Relaxed structures: ZrTiTe4

In ZrTiTe4, one Ti atom in 4 was replaced by Ca or Ni. All runs used one cell of 24 atoms, in which the atoms and the lattice relaxed.

Ca substituting for Ti in ZrTiTe4 (P2/m), 1 in 4, relaxed in r2SCAN+rVV10 (our DFT code):
{"group": "C2/m", "cell": {"a": 13.23, "b": 15.893, "c": 9.5, "beta": 133.8}, "sites": [["Ca", "2c", 0, 0, 0.5], ["Te", "4i", 0.1852, 0.5, 0.1444], ["Te", "4i", 0.2077, 0, 0.1793], ["Te", "8j", 0.0462, 0.1383, 0.3252], ["Te", "8j", 0.0492, 0.376, 0.3472], ["Te", "8j", 0.2098, 0.2512, 0.1801], ["Ti", "2d", 0, 0.5, 0.5], ["Ti", "4h", 0, 0.2502, 0.5], ["Zr", "8j", 0.2486, 0.1246, 0.9983]]}

Ca substituting for Ti in ZrTiTe4 (P2/m), 1 in 4, relaxed in rVV10 (our DFT code):
{"group": "C2/m", "cell": {"a": 13.276, "b": 16.041, "c": 9.565, "beta": 133.62}, "sites": [["Ca", "2d", 0, 0.5, 0.5], ["Te", "4i", 0.1846, 0, 0.1457], ["Te", "4i", 0.2058, 0.5, 0.1788], ["Te", "8j", 0.0477, 0.3622, 0.3253], ["Te", "8j", 0.0507, 0.124, 0.3469], ["Te", "8j", 0.2081, 0.2485, 0.1798], ["Ti", "2c", 0, 0, 0.5], ["Ti", "4h", 0, 0.2497, 0.5], ["Zr", "8j", 0.2484, 0.3755, 0.9982]]}

Ca substituting for Ti in ZrTiTe4 (P2/m), 1 in 4, relaxed in LDA (CP2K):
{"group": "C2/m", "cell": {"a": 12.948, "b": 15.5, "c": 9.284, "beta": 133.86}, "sites": [["Ca", "2d", 0, 0.5, 0.5], ["Te", "4i", 0.1831, 0, 0.1464], ["Te", "4i", 0.2042, 0.5, 0.179], ["Te", "8j", 0.0494, 0.3624, 0.3255], ["Te", "8j", 0.0527, 0.1239, 0.3468], ["Te", "8j", 0.2063, 0.2486, 0.1802], ["Ti", "2c", 0, 0, 0.5], ["Ti", "4h", 0, 0.249, 0.5], ["Zr", "8j", 0.2491, 0.3752, 0.9995]]}

Ni substituting for Ti in ZrTiTe4 (P2/m), 1 in 4, relaxed in r2SCAN+rVV10 (our DFT code):
{"group": "C2/m", "cell": {"a": 13.218, "b": 15.575, "c": 9.397, "beta": 134.21}, "sites": [["Ni", "2c", 0, 0, 0.5], ["Te", "4i", 0.2063, 0, 0.1767], ["Te", "4i", 0.216, 0.5, 0.1907], ["Te", "8j", 0.0455, 0.1214, 0.3528], ["Te", "8j", 0.0512, 0.3759, 0.3416], ["Te", "8j", 0.204, 0.2481, 0.1771], ["Ti", "2d", 0, 0.5, 0.5], ["Ti", "4h", 0, 0.2536, 0.5], ["Zr", "8j", 0.2479, 0.3748, 0.9995]]}

Ni substituting for Ti in ZrTiTe4 (P2/m), 1 in 4, relaxed in rVV10 (our DFT code):
{"group": "C2/m", "cell": {"a": 13.218, "b": 15.729, "c": 9.457, "beta": 133.98}, "sites": [["Ni", "2c", 0, 0, 0.5], ["Te", "4i", 0.2037, 0, 0.1756], ["Te", "4i", 0.2092, 0.5, 0.1849], ["Te", "8j", 0.0473, 0.1219, 0.3516], ["Te", "8j", 0.0534, 0.3758, 0.3427], ["Te", "8j", 0.2015, 0.2481, 0.1763], ["Ti", "2d", 0, 0.5, 0.5], ["Ti", "4h", 0, 0.2537, 0.5], ["Zr", "8j", 0.2477, 0.3748, 0.9996]]}

Ni substituting for Ti in ZrTiTe4 (P2/m), 1 in 4, relaxed in LDA (CP2K):
{"group": "C2/m", "cell": {"a": 12.879, "b": 15.208, "c": 9.174, "beta": 134.18}, "sites": [["Ni", "2d", 0, 0.5, 0.5], ["Te", "4i", 0.2015, 0.5, 0.1758], ["Te", "4i", 0.2107, 0, 0.1884], ["Te", "8j", 0.0486, 0.3776, 0.3514], ["Te", "8j", 0.0554, 0.1239, 0.3423], ["Te", "8j", 0.1997, 0.2516, 0.1771], ["Ti", "2c", 0, 0, 0.5], ["Ti", "4h", 0, 0.2452, 0.5], ["Zr", "8j", 0.2476, 0.1254, 0.9984]]}
